Relaxed structures: Y2AsN

Hydrostatic pressure was applied to Y2AsN. The atoms and the lattice relaxed at each pressure.

Y2AsN (P4/mmm), relaxed in vdW-DF3-opt2 (Quantum ESPRESSO):
{"group": "P4/mmm", "cell": {"a": 3.808, "c": 5.417}, "sites": [["As", "1b", 0, 0, 0.5], ["N", "1c", 0.5, 0.5, 0], ["Y", "1a", 0, 0, 0], ["Y", "1d", 0.5, 0.5, 0.5]]}

Y2AsN (P4/mmm), relaxed in WC (GPAW):
{"group": "P4/mmm", "cell": {"a": 3.79, "c": 5.394}, "sites": [["As", "1b", 0, 0, 0.5], ["N", "1c", 0.5, 0.5, 0], ["Y", "1a", 0, 0, 0], ["Y", "1d", 0.5, 0.5, 0.5]]}

Y2AsN (P4/mmm), relaxed in r2SCAN+rVV10 (our DFT code):
{"group": "P4/mmm", "cell": {"a": 3.821, "c": 5.436}, "sites": [["As", "1b", 0, 0, 0.5], ["N", "1c", 0.5, 0.5, 0], ["Y", "1a", 0, 0, 0], ["Y", "1d", 0.5, 0.5, 0.5]]}

Y2AsN (P4/mmm), relaxed in HSE12 (VASP):
{"group": "P4/mmm", "cell": {"a": 3.819, "c": 5.44}, "sites": [["As", "1b", 0, 0, 0.5], ["N", "1c", 0.5, 0.5, 0], ["Y", "1a", 0, 0, 0], ["Y", "1d", 0.5, 0.5, 0.5]]}

Y2AsN (P4/mmm), at 2.5 GPa, relaxed in r2SCAN (our DFT code):
{"group": "P4/mmm", "cell": {"a": 3.803, "c": 5.412}, "sites": [["As", "1b", 0, 0, 0.5], ["N", "1c", 0.5, 0.5, 0], ["Y", "1a", 0, 0, 0], ["Y", "1d", 0.5, 0.5, 0.5]]}

Y2AsN (P4/mmm), at 2.5 GPa, relaxed in PBEsol (VASP):
{"group": "P4/mmm", "cell": {"a": 3.761, "c": 5.355}, "sites": [["As", "1b", 0, 0, 0.5], ["N", "1c", 0.5, 0.5, 0], ["Y", "1a", 0, 0, 0], ["Y", "1d", 0.5, 0.5, 0.5]]}

Y2AsN (P4/mmm), at 2.5 GPa, relaxed in vdW-DF3-opt2 (Quantum ESPRESSO):
{"group": "P4/mmm", "cell": {"a": 3.779, "c": 5.374}, "sites": [["As", "1b", 0, 0, 0.5], ["N", "1c", 0.5, 0.5, 0], ["Y", "1a", 0, 0, 0], ["Y", "1d", 0.5, 0.5, 0.5]]}

Y2AsN (P4/mmm), at 2.5 GPa, relaxed in WC (GPAW):
{"group": "P4/mmm", "cell": {"a": 3.762, "c": 5.353}, "sites": [["As", "1b", 0, 0, 0.5], ["N", "1c", 0.5, 0.5, 0], ["Y", "1a", 0, 0, 0], ["Y", "1d", 0.5, 0.5, 0.5]]}

Y2AsN (P4/mmm), at 2.5 GPa, relaxed in r2SCAN+rVV10 (our DFT code):
{"group": "P4/mmm", "cell": {"a": 3.792, "c": 5.396}, "sites": [["As", "1b", 0, 0, 0.5], ["N", "1c", 0.5, 0.5, 0], ["Y", "1a", 0, 0, 0], ["Y", "1d", 0.5, 0.5, 0.5]]}

Y2AsN (P4/mmm), at 2.5 GPa, relaxed in HSE06 (VASP):
{"group": "P4/mmm", "cell": {"a": 3.789, "c": 5.404}, "sites": [["As", "1b", 0, 0, 0.5], ["N", "1c", 0.5, 0.5, 0], ["Y", "1a", 0, 0, 0], ["Y", "1d", 0.5, 0.5, 0.5]]}

Y2AsN (P4/mmm), at 2.5 GPa, relaxed in HSE12 (VASP):
{"group": "P4/mmm", "cell": {"a": 3.784, "c": 5.4}, "sites": [["As", "1b", 0, 0, 0.5], ["N", "1c", 0.5, 0.5, 0], ["Y", "1a", 0, 0, 0], ["Y", "1d", 0.5, 0.5, 0.5]]}

Y2AsN (P4/mmm), at 2.5 GPa, relaxed in LDA (CP2K):
{"group": "P4/mmm", "cell": {"a": 3.722, "c": 5.297}, "sites": [["As", "1b", 0, 0, 0.5], ["N", "1c", 0.5, 0.5, 0], ["Y", "1a", 0, 0, 0], ["Y", "1d", 0.5, 0.5, 0.5]]}

Y2AsN (P4/mmm), at 5 GPa, relaxed in r2SCAN (our DFT code):
{"group": "P4/mmm", "cell": {"a": 3.776, "c": 5.374}, "sites": [["As", "1b", 0, 0, 0.5], ["N", "1c", 0.5, 0.5, 0], ["Y", "1a", 0, 0, 0], ["Y", "1d", 0.5, 0.5, 0.5]]}

Y2AsN (P4/mmm), at 5 GPa, relaxed in PBEsol (VASP):
{"group": "P4/mmm", "cell": {"a": 3.735, "c": 5.318}, "sites": [["As", "1b", 0, 0, 0.5], ["N", "1c", 0.5, 0.5, 0], ["Y", "1a", 0, 0, 0], ["Y", "1d", 0.5, 0.5, 0.5]]}

Y2AsN (P4/mmm), at 5 GPa, relaxed in vdW-DF3-opt2 (Quantum ESPRESSO):
{"group": "P4/mmm", "cell": {"a": 3.753, "c": 5.335}, "sites": [["As", "1b", 0, 0, 0.5], ["N", "1c", 0.5, 0.5, 0], ["Y", "1a", 0, 0, 0], ["Y", "1d", 0.5, 0.5, 0.5]]}

Y2AsN (P4/mmm), at 5 GPa, relaxed in WC (GPAW):
{"group": "P4/mmm", "cell": {"a": 3.735, "c": 5.318}, "sites": [["As", "1b", 0, 0, 0.5], ["N", "1c", 0.5, 0.5, 0], ["Y", "1a", 0, 0, 0], ["Y", "1d", 0.5, 0.5, 0.5]]}

Y2AsN (P4/mmm), at 5 GPa, relaxed in r2SCAN+rVV10 (our DFT code):
{"group": "P4/mmm", "cell": {"a": 3.766, "c": 5.359}, "sites": [["As", "1b", 0, 0, 0.5], ["N", "1c", 0.5, 0.5, 0], ["Y", "1a", 0, 0, 0], ["Y", "1d", 0.5, 0.5, 0.5]]}

Y2AsN (P4/mmm), at 5 GPa, relaxed in HSE06 (VASP):
{"group": "P4/mmm", "cell": {"a": 3.761, "c": 5.361}, "sites": [["As", "1b", 0, 0, 0.5], ["N", "1c", 0.5, 0.5, 0], ["Y", "1a", 0, 0, 0], ["Y", "1d", 0.5, 0.5, 0.5]]}

Y2AsN (P4/mmm), at 5 GPa, relaxed in HSE12 (VASP):
{"group": "P4/mmm", "cell": {"a": 3.758, "c": 5.363}, "sites": [["As", "1b", 0, 0, 0.5], ["N", "1c", 0.5, 0.5, 0], ["Y", "1a", 0, 0, 0], ["Y", "1d", 0.5, 0.5, 0.5]]}

Y2AsN (P4/mmm), at 5 GPa, relaxed in LDA (CP2K):
{"group": "P4/mmm", "cell": {"a": 3.698, "c": 5.264}, "sites": [["As", "1b", 0, 0, 0.5], ["N", "1c", 0.5, 0.5, 0], ["Y", "1a", 0, 0, 0], ["Y", "1d", 0.5, 0.5, 0.5]]}

Y2AsN (P4/mmm), at 10 GPa, relaxed in r2SCAN (our DFT code):
{"group": "P4/mmm", "cell": {"a": 3.729, "c": 5.308}, "sites": [["As", "1b", 0, 0, 0.5], ["N", "1c", 0.5, 0.5, 0], ["Y", "1a", 0, 0, 0], ["Y", "1d", 0.5, 0.5, 0.5]]}

Y2AsN (P4/mmm), at 10 GPa, relaxed in PBEsol (VASP):
{"group": "P4/mmm", "cell": {"a": 3.687, "c": 5.256}, "sites": [["As", "1b", 0, 0, 0.5], ["N", "1c", 0.5, 0.5, 0], ["Y", "1a", 0, 0, 0], ["Y", "1d", 0.5, 0.5, 0.5]]}

Y2AsN (P4/mmm), at 10 GPa, relaxed in vdW-DF3-opt2 (Quantum ESPRESSO):
{"group": "P4/mmm", "cell": {"a": 3.705, "c": 5.27}, "sites": [["As", "1b", 0, 0, 0.5], ["N", "1c", 0.5, 0.5, 0], ["Y", "1a", 0, 0, 0], ["Y", "1d", 0.5, 0.5, 0.5]]}

Y2AsN (P4/mmm), at 10 GPa, relaxed in WC (GPAW):
{"group": "P4/mmm", "cell": {"a": 3.688, "c": 5.255}, "sites": [["As", "1b", 0, 0, 0.5], ["N", "1c", 0.5, 0.5, 0], ["Y", "1a", 0, 0, 0], ["Y", "1d", 0.5, 0.5, 0.5]]}

Y2AsN (P4/mmm), at 10 GPa, relaxed in r2SCAN+rVV10 (our DFT code):
{"group": "P4/mmm", "cell": {"a": 3.72, "c": 5.294}, "sites": [["As", "1b", 0, 0, 0.5], ["N", "1c", 0.5, 0.5, 0], ["Y", "1a", 0, 0, 0], ["Y", "1d", 0.5, 0.5, 0.5]]}

Y2AsN (P4/mmm), at 10 GPa, relaxed in HSE06 (VASP):
{"group": "P4/mmm", "cell": {"a": 3.715, "c": 5.293}, "sites": [["As", "1b", 0, 0, 0.5], ["N", "1c", 0.5, 0.5, 0], ["Y", "1a", 0, 0, 0], ["Y", "1d", 0.5, 0.5, 0.5]]}

Y2AsN (P4/mmm), at 10 GPa, relaxed in HSE12 (VASP):
{"group": "P4/mmm", "cell": {"a": 3.712, "c": 5.3}, "sites": [["As", "1b", 0, 0, 0.5], ["N", "1c", 0.5, 0.5, 0], ["Y", "1a", 0, 0, 0], ["Y", "1d", 0.5, 0.5, 0.5]]}

Y2AsN (P4/mmm), at 10 GPa, relaxed in LDA (CP2K):
{"group": "P4/mmm", "cell": {"a": 3.655, "c": 5.206}, "sites": [["As", "1b", 0, 0, 0.5], ["N", "1c", 0.5, 0.5, 0], ["Y", "1a", 0, 0, 0], ["Y", "1d", 0.5, 0.5, 0.5]]}
